Magnetic moments of La2TiMnO7 (Cmc21)

The starting structure is that of La2Ti2O7 (Cmc21), with the Ti on one of its sites replaced by Mn.

Method
VASP relaxed the atoms and the lattice in PBE+U, with PBE PAW potentials (O, Ti_pv, Mn_pv, La), a 520 eV cutoff, Gaussian smearing of 0.05 eV, U = 3.9 eV on Mn d and 6×4×6 k-points along the computed cell's own vectors. r2SCAN was run once at that geometry, with no U, from the same starting spins. The spins are collinear and spin–orbit coupling is left out, so no moment has an orbital part. An atom's moment is the part within a sphere round it, so the atoms' moments needn't add up to the cell's. In a test, such moments on V to Ni lay typically 0.2 to 0.4 μB from measured ordered moments. In a test, a search of spin orders like the one below ended with antiparallel spins for three in four known antiferromagnets, and with parallel ones for seven in eight ferromagnets.

Computing times, on virtual CPUs of a shared server
Method | k-points | Work | Runs | Total CPU time
PBE+U (VASP) | 6×4×6 | 1 cell of 22 atoms, relaxed | 4 | 3.8 h
r2SCAN (VASP) | 6×4×6 | 1 cell of 22 atoms, fixed geometry | 1 | 1.9 h
A total includes any relaxation, mostly from another method's geometry, and further runs for band edges, spin states, other properties or references, whose cells and meshes can differ.

A machine-learned potential finds that the relaxed structure, once disturbed, distorts and gains about 9 meV per atom or more. The PBE+U formation energy is against the pure elements, each relaxed by the same method but with no U on Mn. It includes the fitted corrections of Wang et al. (2021) that the Materials Project uses: −0.687 eV for each O and −1.668 eV for each Mn. In a test on known compounds, such values lay typically 0.05 eV per atom from measured enthalpies, and over 0.18 in one case of ten. It doesn't show whether the crystal is stable against other compounds.

Structure
The crystal is orthorhombic (Cmc21). Its 22-atom cell in JSON:
{"lattice_angstrom": [[3.9335, 0.0, 0.0], [0.0, 0.0, 5.5196], [1.9667, -12.8059, 0.0]], "species": ["O", "O", "O", "O", "O", "O", "O", "O", "O", "O", "O", "O", "O", "O", "Ti", "Ti", "Mn", "Mn", "La", "La", "La", "La"], "fractional": [[0.2179, 0.4276, 0.5642], [0.7821, 0.9276, 0.4358], [0.1144, 0.5264, 0.7713], [0.8856, 0.0264, 0.2287], [0.6528, 0.2549, 0.6944], [0.3472, 0.7549, 0.3056], [0.5493, 0.7508, 0.9015], [0.4507, 0.2508, 0.0985], [0.0091, 0.4606, 0.9817], [0.9909, 0.9606, 0.0183], [0.9054, 0.546, 0.1892], [0.0946, 0.046, 0.8108], [0.7974, 0.455, 0.4052], [0.2026, 0.955, 0.5948], [0.059, 0.7359, 0.8819], [0.941, 0.2359, 0.1181], [0.1605, 0.2219, 0.679], [0.8395, 0.7219, 0.321], [0.7044, 0.6793, 0.5912], [0.2956, 0.1793, 0.4088], [0.5547, 0.2461, 0.8906], [0.4453, 0.7461, 0.1094]]}

Spin moments in μB, in the same order of atoms:
PBE+U: −0.02 −0.02 −0.02 −0.02 −0.07 −0.07 0.00 0.00 0.00 0.00 −0.01 −0.01 −0.02 −0.02 0.00 0.00 3.05 3.05 0.02 0.02 0.00 0.00
r2SCAN: 0.02 0.02 −0.01 −0.01 0.00 0.00 0.00 0.00 0.00 0.00 0.01 0.01 0.04 0.04 0.01 0.01 2.82 2.82 0.02 0.02 0.00 0.00

Results
Property | Method and value
Net spin moment of the 22-atom cell | PBE+U gives 6.00 μB, r2SCAN gives 6.00 μB
Formation energy | PBE+U gives −3.295 eV/atom
Volume | PBE+U gives 12.64 Å³ per atom

In PBE+U the state given has parallel spins, and a gap at the computed k-points. Its spins started with sizes of 0.6 μB on Ti and 5 μB on Mn. The crystal was first relaxed from a start with parallel spins, and one other pattern of signs was then tried at that geometry. The first state is the one given. The other had antiparallel spins that cancel, and lay within 1 meV per atom of Mn of it, above or below. So small a difference leaves the true order open. The relaxation kept the symmetry of the atoms and their starting spins. Any distortions of under 0.02 Å were then averaged out.